Computed properties of SnGe5C6 (P31m)

This crystal was built from SiC (P63mc) by replacing Si by Sn, then relaxing it anew from the wurtzite structure, then replacing 83.3% of the Sn by Ge in an ordered pattern.

PBEsol: plane-wave DFT (VASP), gave the structure
HSE06@PBE: hybrid DFT (GPAW), at the PBEsol geometry
PET-OMAD-S+D3(BJ): machine-learned potential, relaxed for itself

Computing times, on virtual CPUs of a shared Intel Xeon server
Method | k-points | One run
PBEsol (VASP) | 4×5×5 | not given
HSE06@PBE (GPAW) | 3×3×3 | 1.7 min on 2 CPUs
PET-OMAD-S+D3(BJ) | n/a | under 1 s on 1 CPU
One run is the wall time to compute the 12-atom cell from scratch, at fixed geometry with those k-points, plus any analysis of its bands, orbitals and charges, which differs between methods.

The formation energy's elemental references include diamond-cubic C.

data_SnGe5C6
_symmetry_space_group_name_H-M 'P31m'
_symmetry_Int_Tables_number 157
_cell_length_a 5.67
_cell_length_b 5.67
_cell_length_c 5.378
_cell_angle_alpha 90
_cell_angle_beta 90
_cell_angle_gamma 120
loop_
_atom_site_label
_atom_site_fract_x
_atom_site_fract_y
_atom_site_fract_z
C1 0 0.3571 0.8691
C2 0.3333 0.6667 0.3704
C3 0 0 0.4021
Ge1 0 0.3395 0.5011
Ge2 0.3333 0.6667 0.9984
Sn1 0 0 0.9998

At 0 K, PBEsol finds no imaginary vibration at the zone centre. In PBEsol it is unstable against its elements.

Property | Method and value
Band gap (eV) | PBEsol gives 2.16, HSE06@PBE gives 3.09
Formation energy (eV/atom) | PBEsol gives 0.446, PET-OMAD-S+D3(BJ) gives 0.417
Volume per atom (Å³) | PBEsol gives 12.48, PET-OMAD-S+D3(BJ) gives 12.28
Mean static permittivity | PBEsol gives 11.5
Bulk modulus (GPa) | PBEsol gives 176, PET-OMAD-S+D3(BJ) gives 175

In PBEsol the gap is indirect; the valence edge is mainly C p.